Relaxed structures: Ga6N5P

Biaxial strain was applied to Ga6N5P in the (0001) plane. Positive strain is tensile. Indices refer to the conventional cell of the ordered crystal (P3m1). The atoms and the rest of the lattice relaxed, so that the only stress is the imposed one.

Ga6N5P (P3m1), +1% biaxial strain in the (0001) plane, relaxed in PBEsol (VASP):
{"group": "P3m1", "cell": {"a": 3.306, "c": 16.213}, "sites": [["Ga", "1b", "1/3", "2/3", 0.3103], ["Ga", "1b", "1/3", "2/3", 0.6818], ["Ga", "1b", "1/3", "2/3", 0.996], ["Ga", "1c", "2/3", "1/3", 0.153], ["Ga", "1c", "2/3", "1/3", 0.5253], ["Ga", "1c", "2/3", "1/3", 0.8391], ["N", "1b", "1/3", "2/3", 0.1171], ["N", "1b", "1/3", "2/3", 0.8024], ["N", "1c", "2/3", "1/3", 0.2743], ["N", "1c", "2/3", "1/3", 0.6451], ["N", "1c", "2/3", "1/3", 0.9598], ["P", "1b", "1/3", "2/3", 0.4558]]}

Ga6N5P (P3m1), +2% biaxial strain in the (0001) plane, relaxed in PBEsol (VASP):
{"group": "P3m1", "cell": {"a": 3.339, "c": 16.134}, "sites": [["Ga", "1b", "1/3", "2/3", 0.3099], ["Ga", "1b", "1/3", "2/3", 0.6815], ["Ga", "1b", "1/3", "2/3", 0.9958], ["Ga", "1c", "2/3", "1/3", 0.1527], ["Ga", "1c", "2/3", "1/3", 0.5248], ["Ga", "1c", "2/3", "1/3", 0.8388], ["N", "1b", "1/3", "2/3", 0.1174], ["N", "1b", "1/3", "2/3", 0.8027], ["N", "1c", "2/3", "1/3", 0.2746], ["N", "1c", "2/3", "1/3", 0.6454], ["N", "1c", "2/3", "1/3", 0.9601], ["P", "1b", "1/3", "2/3", 0.4563]]}

Ga6N5P (P3m1), +3% biaxial strain in the (0001) plane, relaxed in PBEsol (VASP):
{"group": "P3m1", "cell": {"a": 3.371, "c": 16.055}, "sites": [["Ga", "1b", "1/3", "2/3", 0.3096], ["Ga", "1b", "1/3", "2/3", 0.6812], ["Ga", "1b", "1/3", "2/3", 0.9955], ["Ga", "1c", "2/3", "1/3", 0.1524], ["Ga", "1c", "2/3", "1/3", 0.5243], ["Ga", "1c", "2/3", "1/3", 0.8385], ["N", "1b", "1/3", "2/3", 0.1177], ["N", "1b", "1/3", "2/3", 0.803], ["N", "1c", "2/3", "1/3", 0.2748], ["N", "1c", "2/3", "1/3", 0.6457], ["N", "1c", "2/3", "1/3", 0.9605], ["P", "1b", "1/3", "2/3", 0.4568]]}

Ga6N5P (P3m1), +3% biaxial strain in the (0001) plane, other dimensions held, relaxed in PBEsol (VASP):
{"group": "P3m1", "cell": {"a": 3.371, "c": 16.289}, "sites": [["Ga", "1b", "1/3", "2/3", 0.3099], ["Ga", "1b", "1/3", "2/3", 0.6817], ["Ga", "1b", "1/3", "2/3", 0.9958], ["Ga", "1c", "2/3", "1/3", 0.1528], ["Ga", "1c", "2/3", "1/3", 0.5249], ["Ga", "1c", "2/3", "1/3", 0.8389], ["N", "1b", "1/3", "2/3", 0.1172], ["N", "1b", "1/3", "2/3", 0.8025], ["N", "1c", "2/3", "1/3", 0.2744], ["N", "1c", "2/3", "1/3", 0.6452], ["N", "1c", "2/3", "1/3", 0.9599], ["P", "1b", "1/3", "2/3", 0.4569]]}
